Li4NiPdAs4 (C2/m)

Li4NiPdAs4 was built from K2NiAs2 (Cmcm) by replacing 50% of the Ni by Pd in an ordered pattern, then replacing K by Li.

The geometry is from PBEsol (VASP, 520 eV cutoff) under symmetry constraints. Values from the machine-learned potential PET-OMat-S follow a separate relaxation.

Computing times, on virtual CPUs of a shared server
Method | k-points | One run
PBEsol (VASP) | 6×6×6 | 2.8 min on 2 CPUs
PET-OMat-S | n/a | under 1 s on 1 CPU
One run is the wall time to compute the 10-atom cell from scratch, at fixed geometry with those k-points, plus any analysis of its bands, orbitals and charges, which differs between methods.

The density of states is a broadened average over interpolated bands, and can be 20% or more from the value at the Fermi level itself. The properties listed below are for a state with no moment on Ni.

The crystal is monoclinic (C2/m). Its primitive cell in JSON:
{"lattice_angstrom": [[2.6821, -6.2906, 0.0525], [2.6821, 6.2906, -0.0525], [0.0, -0.0487, 5.0512]], "species": ["Li", "Li", "Li", "Li", "Pd", "Ni", "As", "As", "As", "As"], "fractional": [[0.1917, 0.8083, 0.2493], [0.8083, 0.1917, 0.7507], [0.5714, 0.4286, 0.2638], [0.4286, 0.5714, 0.7362], [0.0, 0.0, 0.5], [0.0, 0.0, 0.0], [0.6117, 0.8524, 0.2278], [0.3883, 0.1476, 0.7722], [0.8524, 0.6117, 0.7722], [0.1476, 0.3883, 0.2278]]}

Formation energy (eV/atom): PBEsol gives −0.484, PET-OMat-S gives −0.481
Volume per atom (Å³): PBEsol gives 17.04, PET-OMat-S gives 17.68
Bulk modulus (GPa): PET-OMat-S gives 47
Density of states at E_F (states/eV per atom): PBEsol gives 0.20

It has no band gap in PBEsol, and the states at the Fermi level are mainly Ni d and As p.

At 0 K, PET-OMat-S finds no imaginary vibration in a supercell of 80 atoms.